Relaxed structures: KTl2Br3

In KTl2Br3, a fraction x of the Tl atoms was replaced by In. Every composition used one cell of 12 atoms with 4 of these sites, and the atoms and the lattice relaxed.

KTl2Br3 (Immm), relaxed in r2SCAN (our DFT code):
{"group": "Immm", "cell": {"a": 4.699, "b": 6.653, "c": 14.177}, "sites": [["Br", "2d", 0, 0.5, 0], ["Br", "4j", 0, 0.5, 0.3375], ["K", "2a", 0, 0, 0], ["Tl", "4i", 0, 0, 0.3327]]}

KTl2Br3 (Immm), relaxed in vdW-DF3-opt1 (Quantum ESPRESSO):
{"group": "Immm", "cell": {"a": 4.62, "b": 6.536, "c": 13.921}, "sites": [["Br", "2d", 0, 0.5, 0], ["Br", "4j", 0, 0.5, 0.3379], ["K", "2a", 0, 0, 0], ["Tl", "4i", 0, 0, 0.3326]]}

KTl2Br3 (Immm), relaxed in LDA (SIESTA):
{"group": "Immm", "cell": {"a": 4.54, "b": 6.423, "c": 13.676}, "sites": [["Br", "2d", 0, 0.5, 0], ["Br", "4j", 0, 0.5, 0.3373], ["K", "2a", 0, 0, 0], ["Tl", "4i", 0, 0, 0.3327]]}

K2Tl3InBr6 (C2), relaxed in PBEsol (our DFT code):
{"group": "C2", "cell": {"a": 8.008, "b": 13.918, "c": 8.009, "beta": 109.36}, "sites": [["Br", "4c", 0.2484, 0.8353, 0.2509], ["Br", "4c", 0.2487, 0.9992, 0.7488], ["Br", "4c", 0.2491, 0.6653, 0.7492], ["In", "2b", 0, 0.834, 0.5], ["K", "2a", 0, 0.0002, 0], ["K", "2b", 0, 0.5, 0.5], ["Tl", "2a", 0, 0.3331, 0], ["Tl", "2a", 0, 0.666, 0], ["Tl", "2b", 0, 0.167, 0.5]]}

KTlInBr3 (Imm2), relaxed in r2SCAN (our DFT code):
{"group": "Imm2", "cell": {"a": 4.689, "b": 6.63, "c": 14.149}, "sites": [["Br", "2b", 0, 0.5, 0.3375], ["Br", "2b", 0, 0.5, 0.6632], ["Br", "2b", 0, 0.5, 0.9984], ["In", "2a", 0, 0, 0.3335], ["K", "2a", 0, 0, 0.0001], ["Tl", "2a", 0, 0, 0.6672]]}

KTlInBr3 (Imm2), relaxed in PBEsol (our DFT code):
{"group": "Imm2", "cell": {"a": 4.625, "b": 6.523, "c": 13.896}, "sites": [["Br", "2b", 0, 0.5, 0.3353], ["Br", "2b", 0, 0.5, 0.666], ["Br", "2b", 0, 0.5, 0.9983], ["In", "2a", 0, 0, 0.3338], ["K", "2a", 0, 0, 0.0002], ["Tl", "2a", 0, 0, 0.6663]]}

KTlInBr3 (Imm2), relaxed in vdW-DF3-opt1 (Quantum ESPRESSO):
{"group": "Imm2", "cell": {"a": 4.612, "b": 6.516, "c": 13.89}, "sites": [["Br", "2b", 0, 0.5, 0.3379], ["Br", "2b", 0, 0.5, 0.6631], ["Br", "2b", 0, 0.5, 0.9986], ["In", "2a", 0, 0, 0.3332], ["K", "2a", 0, 0, 0.0002], ["Tl", "2a", 0, 0, 0.667]]}

KTlInBr3 (Imm2), relaxed in LDA (SIESTA):
{"group": "Imm2", "cell": {"a": 4.532, "b": 6.405, "c": 13.652}, "sites": [["Br", "2b", 0, 0.5, 0.3373], ["Br", "2b", 0, 0.5, 0.6637], ["Br", "2b", 0, 0.5, 0.9987], ["In", "2a", 0, 0, 0.3332], ["K", "2a", 0, 0, 0.0002], ["Tl", "2a", 0, 0, 0.6669]]}

K2TlIn3Br6 (C2), relaxed in PBEsol (our DFT code):
{"group": "C2", "cell": {"a": 7.981, "b": 13.881, "c": 7.982, "beta": 109.28}, "sites": [["Br", "4c", 0.2483, 0.6661, 0.7509], ["Br", "4c", 0.2488, 0.4992, 0.2489], ["Br", "4c", 0.249, 0.8347, 0.2491], ["In", "2a", 0, 0.3335, 0], ["In", "2a", 0, 0.6655, 0], ["In", "2b", 0, 0.8346, 0.5], ["K", "2a", 0, 0.0003, 0], ["K", "2b", 0, 0.4999, 0.5], ["Tl", "2b", 0, 0.1665, 0.5]]}

KIn2Br3 (Immm), relaxed in r2SCAN (our DFT code):
{"group": "Immm", "cell": {"a": 4.679, "b": 6.605, "c": 14.126}, "sites": [["Br", "2d", 0, 0.5, 0], ["Br", "4j", 0, 0.5, 0.3367], ["In", "4i", 0, 0, 0.3336], ["K", "2a", 0, 0, 0]]}

KIn2Br3 (Immm), relaxed in PBEsol (our DFT code):
{"group": "Immm", "cell": {"a": 4.614, "b": 6.496, "c": 13.863}, "sites": [["Br", "2d", 0, 0.5, 0], ["Br", "4j", 0, 0.5, 0.3339], ["In", "4i", 0, 0, 0.3343], ["K", "2a", 0, 0, 0]]}

KIn2Br3 (Immm), relaxed in vdW-DF3-opt1 (Quantum ESPRESSO):
{"group": "Immm", "cell": {"a": 4.602, "b": 6.494, "c": 13.866}, "sites": [["Br", "2d", 0, 0.5, 0], ["Br", "4j", 0, 0.5, 0.3368], ["In", "4i", 0, 0, 0.3337], ["K", "2a", 0, 0, 0]]}

KIn2Br3 (Immm), relaxed in LDA (SIESTA):
{"group": "Immm", "cell": {"a": 4.521, "b": 6.383, "c": 13.641}, "sites": [["Br", "2d", 0, 0.5, 0], ["Br", "4j", 0, 0.5, 0.3363], ["In", "4i", 0, 0, 0.3337], ["K", "2a", 0, 0, 0]]}
